Computed properties of Ca2CdSO6 (R-3)

Ca2CdSO6 was derived from Mg2CdTeO6 (R3) by replacing Mg by Ca, then replacing Te by S.

We optimised the atoms and lattice with plane-wave r2SCAN in our DFT code, keeping the symmetry. We then ran RPA@r2SCAN (VASP) on the result. For comparison we relaxed it with the hybrid HSE06 (our DFT code) and PBEsol (our DFT code).

Computing times, on virtual CPUs of a shared AMD EPYC server
Method | k-points | One run
r2SCAN (our DFT code) | 5×5×5 | 32 s on 1 CPU
PBEsol (our DFT code) | 5×5×5 | 17 s on 1 CPU
r2SCAN+D3(BJ)-ATM (our DFT code) | 5×5×5 | 15 s on 1 CPU
SCAN+rVV10 (VASP) | 5×5×5 | not given
B1WC (VASP) | 3×3×3 | not given
HSE06 (our DFT code) | 3×3×3 | 40 s on 1 CPU
RPA@r2SCAN (VASP) | n/a | not given
One run is the wall time to compute the 10-atom cell from scratch, at fixed geometry with those k-points, plus any analysis of its bands, orbitals and charges, which differs between methods. Semilocal runs correct the energies, forces and stresses of B1WC (VASP) and HSE06 (our DFT code) for a coarse k-mesh, and a single run's time leaves them out. The RPA's time for a cell covers about twenty starts of its program, on the primitive cell and several k-meshes, which count as one run.

The formation energy's elemental references include the S8 molecule. The RPA's numerical error is about 5 meV per atom in a crystal with a clear gap and 15 in one without, or at times three times that, so it doesn't resolve smaller differences. The HSE06 k-mesh is coarse, which can put its gap about 0.05 eV off.

data_Ca2CdSO6
_symmetry_space_group_name_H-M 'R-3'
_symmetry_Int_Tables_number 148
_cell_length_a 5.503
_cell_length_b 5.503
_cell_length_c 12.739
_cell_angle_alpha 90
_cell_angle_beta 90
_cell_angle_gamma 120
loop_
_atom_site_label
_atom_site_fract_x
_atom_site_fract_y
_atom_site_fract_z
O1 0.2179 0.2729 0.0763
Ca1 0 0 0.2416
Cd1 0 0 0.5
S1 0 0 0

Ca has 6 O at 2.33 to 2.52 Å; Cd has 6 O at 2.25 Å; S has 6 O at 1.68 Å.

Property | r2SCAN | HSE06 | PBEsol | RPA@r2SCAN
Band gap (eV) | 2.68 | 3.85 | 2.11 | n/a
Formation energy (eV/atom) | −1.974 | −1.808 | −1.896 | −1.970
Volume per atom (Å³) | 11.14 | 11.10 | 11.07 | n/a
Mean static permittivity | 16.3 | n/a | 17.9 | n/a
Bulk modulus (GPa) | n/a | 146 | 140 | n/a
Harmonic-mean electron mass (m_e) | 0.485 | 0.455 | 0.506 | n/a
Harmonic-mean hole mass (m_e) | 2.50 | 2.38 | 2.43 | n/a

In r2SCAN the gap is indirect; the valence edge is mainly O p; the conduction edge is mainly Cd s, O p and O s.

At 0 K, r2SCAN finds no imaginary vibration at the zone centre.